Relaxed structures: MnCo4Ni4

The outermost plane of Ni on both faces of a (100) film of MnCo4Ni4 was replaced by Fe, Pd or Pt. The film has 27 atoms in its cell. They relaxed, at the in-plane lattice that an earlier step gave it.

A (100) film of MnCo4Ni4, about 11 Å thick (on the ordered crystal's own axes), spin-polarized, relaxed in PBEsol:
27
Lattice="7.4072 0 0 0 3.4759 0 0 0 22.9085" pbc="T T F"
Co 0 0 6.636
Ni 2.445 0 6.594
Ni 4.962 0 6.594
Co 1.184 1.738 7.726
Mn 3.704 1.738 7.726
Co 6.223 1.738 7.726
Co 0 0 8.944
Ni 2.452 0 9.008
Ni 4.955 0 9.008
Ni 1.248 1.738 10.204
Ni 6.16 1.738 10.204
Co 3.704 1.738 10.272
Mn 0 0 11.454
Co 2.514 0 11.454
Co 4.894 0 11.454
Co 3.704 1.738 12.636
Ni 1.248 1.738 12.704
Ni 6.16 1.738 12.704
Ni 2.452 0 13.9
Ni 4.955 0 13.9
Co 0 0 13.964
Co 1.184 1.738 15.183
Mn 3.704 1.738 15.182
Co 6.223 1.738 15.183
Co 0 0 16.272
Ni 2.445 0 16.314
Ni 4.962 0 16.314

A (100) film of MnCo4Ni4, about 11 Å thick (on the ordered crystal's own axes), spin-polarized, relaxed in r2SCAN:
27
Lattice="7.4072 0 0 0 3.4759 0 0 0 22.9085" pbc="T T F"
Ni 2.433 0 6.487
Ni 4.975 0 6.487
Co 0 0 6.556
Co 1.18 1.738 7.645
Mn 3.704 1.738 7.629
Co 6.227 1.738 7.645
Co 0 0 8.887
Ni 2.456 0 8.968
Ni 4.951 0 8.968
Ni 1.249 1.738 10.163
Ni 6.158 1.738 10.163
Co 3.704 1.738 10.251
Mn 0 0 11.454
Co 2.518 0 11.454
Co 4.889 0 11.454
Ni 1.249 1.738 12.745
Co 3.704 1.738 12.658
Ni 6.158 1.738 12.745
Ni 2.456 0 13.94
Ni 4.951 0 13.94
Co 0 0 14.021
Co 1.18 1.738 15.263
Mn 3.704 1.738 15.279
Co 6.227 1.738 15.263
Co 0 0 16.353
Ni 2.433 0 16.421
Ni 4.975 0 16.421

A (100) film of MnCo4Ni4, about 11 Å thick (on the ordered crystal's own axes), with Fe for the outermost Ni, spin-polarized, relaxed in PBEsol:
27
Lattice="7.4072 0 0 0 3.4759 0 0 0 22.72" pbc="T T F"
Fe 2.398 0 6.403
Fe 5.01 0 6.403
Co 0 0 6.506
Co 1.219 1.738 7.616
Co 6.188 1.738 7.616
Mn 3.704 1.738 7.68
Co 0 0 8.832
Ni 2.451 0 8.893
Ni 4.956 0 8.893
Ni 1.246 1.738 10.101
Ni 6.161 1.738 10.101
Co 3.704 1.738 10.181
Mn 0 0 11.36
Co 2.509 0 11.36
Co 4.899 0 11.36
Co 3.704 1.738 12.539
Ni 1.246 1.738 12.619
Ni 6.161 1.738 12.619
Ni 2.451 0 13.827
Ni 4.956 0 13.827
Co 0 0 13.888
Mn 3.704 1.738 15.04
Co 1.219 1.738 15.104
Co 6.188 1.738 15.104
Co 0 0 16.214
Fe 2.398 0 16.317
Fe 5.01 0 16.317

A (100) film of MnCo4Ni4, about 11 Å thick (on the ordered crystal's own axes), with Fe for the outermost Ni, spin-polarized, relaxed in r2SCAN:
27
Lattice="7.4072 0 0 0 3.4759 0 0 0 22.72" pbc="T T F"
Fe 2.323 0 6.258
Fe 5.084 0 6.258
Co 0 0 6.419
Co 1.203 1.738 7.546
Co 6.205 1.738 7.546
Mn 3.704 1.738 7.618
Co 0 0 8.777
Ni 2.445 0 8.857
Ni 4.962 0 8.857
Ni 1.254 1.738 10.06
Ni 6.153 1.738 10.06
Co 3.704 1.738 10.175
Mn 0 0 11.36
Co 2.519 0 11.36
Co 4.888 0 11.36
Co 3.704 1.738 12.545
Ni 1.254 1.738 12.66
Ni 6.153 1.738 12.66
Co 0 0 13.943
Ni 2.445 0 13.863
Ni 4.962 0 13.863
Mn 3.704 1.738 15.102
Co 1.203 1.738 15.174
Co 6.205 1.738 15.174
Co 0 0 16.301
Fe 2.323 0 16.462
Fe 5.084 0 16.462

A (100) film of MnCo4Ni4, about 11 Å thick (on the ordered crystal's own axes), with Pd for the outermost Ni, spin-polarized, relaxed in PBEsol:
27
Lattice="7.4072 0 0 0 3.4759 0 0 0 22.72" pbc="T T F"
Pd 2.394 0 6.223
Pd 5.014 0 6.223
Co 0 0 6.566
Mn 3.704 1.738 7.62
Co 1.164 1.738 7.678
Co 6.244 1.738 7.678
Co 0 0 8.874
Ni 2.456 0 8.903
Ni 4.951 0 8.903
Ni 1.254 1.738 10.114
Ni 6.154 1.738 10.114
Co 3.704 1.738 10.173
Mn 0 0 11.36
Co 2.515 0 11.36
Co 4.892 0 11.36
Co 3.704 1.738 12.547
Ni 1.254 1.738 12.605
Ni 6.154 1.738 12.605
Co 0 0 13.846
Ni 2.456 0 13.817
Ni 4.951 0 13.817
Co 1.164 1.738 15.042
Co 6.244 1.738 15.042
Mn 3.704 1.738 15.1
Co 0 0 16.153
Pd 2.394 0 16.497
Pd 5.014 0 16.497

A (100) film of MnCo4Ni4, about 11 Å thick (on the ordered crystal's own axes), with Pd for the outermost Ni, spin-polarized, relaxed in r2SCAN:
27
Lattice="7.4072 0 0 0 3.4759 0 0 0 22.72" pbc="T T F"
Pd 2.375 0 6.063
Pd 5.032 0 6.063
Co 0 0 6.508
Mn 3.704 1.738 7.498
Co 1.163 1.738 7.601
Co 6.244 1.738 7.601
Co 0 0 8.828
Ni 2.46 0 8.872
Ni 4.947 0 8.872
Ni 1.257 1.738 10.075
Co 3.704 1.738 10.146
Ni 6.15 1.738 10.075
Mn 0 0 11.36
Co 2.522 0 11.36
Co 4.885 0 11.36
Ni 1.257 1.738 12.645
Co 3.704 1.738 12.574
Ni 6.15 1.738 12.645
Ni 2.46 0 13.848
Ni 4.947 0 13.848
Co 0 0 13.892
Co 1.163 1.738 15.119
Co 6.244 1.738 15.119
Mn 3.704 1.738 15.222
Co 0 0 16.212
Pd 2.375 0 16.656
Pd 5.032 0 16.656

A (100) film of MnCo4Ni4, about 11 Å thick (on the ordered crystal's own axes), with Pt for the outermost Ni, spin-polarized, relaxed in PBEsol:
27
Lattice="7.4072 0 0 0 3.4759 0 0 0 22.72" pbc="T T F"
Pt 2.403 0 6.267
Pt 5.005 0 6.267
Co 0 0 6.525
Mn 3.704 1.738 7.614
Co 1.165 1.738 7.659
Co 6.242 1.738 7.659
Co 0 0 8.859
Ni 2.454 0 8.915
Ni 4.954 0 8.915
Ni 1.25 1.738 10.11
Ni 6.158 1.738 10.11
Co 3.704 1.738 10.173
Mn 0 0 11.36
Co 2.516 0 11.36
Co 4.891 0 11.36
Co 3.704 1.738 12.547
Ni 1.25 1.738 12.61
Ni 6.158 1.738 12.61
Ni 2.454 0 13.805
Ni 4.954 0 13.805
Co 0 0 13.861
Co 1.165 1.738 15.061
Mn 3.704 1.738 15.106
Co 6.242 1.738 15.061
Co 0 0 16.195
Pt 2.403 0 16.452
Pt 5.005 0 16.452

A (100) film of MnCo4Ni4, about 11 Å thick (on the ordered crystal's own axes), with Pt for the outermost Ni, spin-polarized, relaxed in r2SCAN:
27
Lattice="7.4072 0 0 0 3.4759 0 0 0 22.72" pbc="T T F"
Pt 2.389 0 6.144
Pt 5.018 0 6.144
Co 0 0 6.477
Mn 3.704 1.738 7.534
Co 1.161 1.738 7.587
Co 6.247 1.738 7.587
Co 0 0 8.816
Ni 2.454 0 8.888
Ni 4.953 0 8.888
Ni 1.254 1.738 10.075
Ni 6.154 1.738 10.075
Co 3.704 1.738 10.157
Mn 0 0 11.36
Co 2.523 0 11.36
Co 4.884 0 11.36
Ni 1.254 1.738 12.645
Co 3.704 1.738 12.563
Ni 6.154 1.738 12.645
Ni 2.454 0 13.832
Ni 4.953 0 13.832
Co 0 0 13.904
Co 1.161 1.738 15.133
Co 6.247 1.738 15.133
Mn 3.704 1.738 15.186
Co 0 0 16.243
Pt 2.389 0 16.576
Pt 5.018 0 16.576
